Relaxed structures: Ge

Shear strain was applied to pure Ge between [0001] and [11-20]. The strain is the decrease of the right angle between them, in hundredths of a radian. Only the atoms relaxed in the strained cells.

Ge (P63/mmc), +1.5% shear strain between [0001] and [11-20], relaxed in LDA (our DFT code):
{"group": "C2/c", "cell": {"a": 3.96, "b": 6.859, "c": 6.527, "beta": 90.86}, "sites": [["Ge", "8f", 0.001, 0.3333, 0.5628]]}

Ge (P63/mmc), +1.5% shear strain between [0001] and [11-20], relaxed in BEEF-vdW (VASP):
{"group": "C2/c", "cell": {"a": 4.08, "b": 7.067, "c": 6.74, "beta": 90.86}, "sites": [["Ge", "8f", 0.0008, 0.3333, 0.563]]}

Ge (P63/mmc), +1.5% shear strain between [0001] and [11-20], relaxed in rSCAN (VASP):
{"group": "C2/c", "cell": {"a": 4.005, "b": 6.937, "c": 6.617, "beta": 90.86}, "sites": [["Ge", "8f", 0.0009, 0.3333, 0.563]]}

Ge (P63/mmc), +3% shear strain between [0001] and [11-20], relaxed in r2SCAN (our DFT code):
{"group": "C2/c", "cell": {"a": 3.996, "b": 6.92, "c": 6.602, "beta": 91.72}, "sites": [["Ge", "8f", 0.0018, 0.3334, 0.563]]}

Ge (P63/mmc), +3% shear strain between [0001] and [11-20], relaxed in LDA (our DFT code):
{"group": "C2/c", "cell": {"a": 3.961, "b": 6.859, "c": 6.528, "beta": 91.72}, "sites": [["Ge", "8f", 0.0019, 0.3334, 0.5628]]}

Ge (P63/mmc), +3% shear strain between [0001] and [11-20], relaxed in BEEF-vdW (VASP):
{"group": "C2/c", "cell": {"a": 4.08, "b": 7.067, "c": 6.741, "beta": 91.72}, "sites": [["Ge", "8f", 0.0017, 0.3334, 0.563]]}

Ge (P63/mmc), +3% shear strain between [0001] and [11-20], relaxed in rSCAN (VASP):
{"group": "C2/c", "cell": {"a": 4.005, "b": 6.937, "c": 6.618, "beta": 91.72}, "sites": [["Ge", "8f", 0.0018, 0.3334, 0.563]]}

Ge (P63/mmc), +4.5% shear strain between [0001] and [11-20], relaxed in r2SCAN (our DFT code):
{"group": "C2/c", "cell": {"a": 3.996, "b": 6.92, "c": 6.603, "beta": 92.58}, "sites": [["Ge", "8f", 0.0027, 0.3334, 0.563]]}

Ge (P63/mmc), +4.5% shear strain between [0001] and [11-20], relaxed in LDA (our DFT code):
{"group": "C2/c", "cell": {"a": 3.961, "b": 6.859, "c": 6.529, "beta": 92.58}, "sites": [["Ge", "8f", 0.0029, 0.3334, 0.5628]]}

Ge (P63/mmc), +4.5% shear strain between [0001] and [11-20], relaxed in BEEF-vdW (VASP):
{"group": "C2/c", "cell": {"a": 4.081, "b": 7.067, "c": 6.742, "beta": 92.58}, "sites": [["Ge", "8f", 0.0025, 0.3334, 0.563]]}

Ge (P63/mmc), +4.5% shear strain between [0001] and [11-20], relaxed in rSCAN (VASP):
{"group": "C2/c", "cell": {"a": 4.006, "b": 6.937, "c": 6.619, "beta": 92.58}, "sites": [["Ge", "8f", 0.0027, 0.3334, 0.563]]}
